Crystal record: Ba2ZrNbO6 (Pmma)

Ba2ZrNbO6 was built from BaZrO3 (Pm-3m) by making a 2 + 2 superlattice of Zr and Nb (110) planes.

Method
VASP relaxed the cell in r2SCAN, with PBE PAW potentials (O, Zr_sv, Nb_sv, Ba_sv_GW), a 520 eV cutoff, Gaussian smearing of 0.1 eV. A copy was also relaxed with the machine-learned potential MACE-MPA-0.

Computing times, on virtual CPUs of a shared Intel Xeon server
Method | k-points | One run
r2SCAN (VASP) | 7×5×3 | not given
r2SCAN (GPAW) | 7×5×3 | 13 min on 8 CPUs
SCAN+rVV10 (VASP) | 7×5×3 | not given
HSEsol (VASP) | 4×3×2 | not given
MACE-MPA-0 | n/a | under 1 s on 1 CPU
PBEsol+DMFT (w2dynamics) | 8×6×4 | not given
One run is the wall time to compute the 20-atom cell from scratch, at fixed geometry with those k-points, plus any analysis of its bands, orbitals and charges, which differs between methods. DMFT's k-points and times are for primitive cells, which can have fewer atoms, and one run covers its bands and all the iterations of its loop.

The density of states is a broadened average over interpolated bands, and can be 20% or more from the value at the Fermi level itself.

Structure
data_Ba2ZrNbO6
_symmetry_space_group_name_H-M 'Pmma'
_symmetry_Int_Tables_number 51
_cell_length_a 5.87
_cell_length_b 4.157
_cell_length_c 11.738
_cell_angle_alpha 90
_cell_angle_beta 90
_cell_angle_gamma 90
loop_
_atom_site_label
_atom_site_fract_x
_atom_site_fract_y
_atom_site_fract_z
O1 0 0.5 0.5
O2 0 0.5 0
O3 0.0052 0.5 0.7448
O4 0.25 0 0.622
O5 0.25 0 0.1292
Nb1 0.25 0.5 0.621
Zr1 0.25 0.5 0.1272
Ba1 0.25 0 0.3766
Ba2 0.75 0 0.1285

Stability
At 0 K, MACE-MPA-0 finds no imaginary vibration in a supercell of 80 atoms.

Properties
Property | Method and value
Formation energy (eV/atom) | r2SCAN gives −3.400, MACE-MPA-0 gives −3.139
Volume per atom (Å³) | r2SCAN gives 14.32, MACE-MPA-0 gives 14.86
Bulk modulus (GPa) | MACE-MPA-0 gives 153
Density of states within 0.4 eV of E_F (states/eV per atom) | r2SCAN gives 0.16

It has no band gap in r2SCAN, and the states at the Fermi level are mainly Nb d. The hybrid HSE06 in the program VASP has no result, as it failed a test of convergence. Dynamical mean-field theory (PBEsol+DMFT in w2dynamics; U = 3.1 eV and J = 0.48 eV on Nb d; a static U of 8 eV on O p) describes the paramagnet at 600 K. Such results depend on U and J, and some true Mott insulators stay metals. The paramagnet is a Fermi liquid. It has a mass enhancement of 1.3 and no large unscreened d moment.